Relaxed structures: LiAlO2

In LiAlO2, every Al atom was replaced by Ti or Ga. Each began in the structure of LiAlO2, and the atoms and the lattice relaxed within its symmetry.

LiTiO2 (R-3m), held on the lattice of LiAlO2, relaxed in PBEsol (VASP):
{"group": "R-3m", "cell": {"a": 2.803, "c": 14.188}, "sites": [["Li", "3a", 0, 0, 0], ["O", "6c", 0, 0, 0.25], ["Ti", "3b", 0, 0, 0.5]]}
